Relaxed structures: Al6P5As

In Al6P5As, a fraction x of the As atoms was replaced by Sb. Every composition used one cell of 24 atoms with 2 of these sites, and the atoms and the lattice relaxed.

Al6P5Sb (Pmm2), relaxed in PBE (VASP):
{"group": "Pmm2", "cell": {"a": 3.974, "b": 11.955, "c": 5.604}, "sites": [["Al", "1a", 0, 0, 0.0472], ["Al", "1d", 0.5, 0.5, 0.493], ["Al", "2g", 0, 0.3376, 0.9923], ["Al", "2h", 0.5, 0.1846, 0.4893], ["P", "1b", 0, 0.5, 0.2473], ["P", "2g", 0, 0.1773, 0.2506], ["P", "2h", 0.5, 0.341, 0.7499], ["Sb", "1c", 0.5, 0, 0.7482]]}
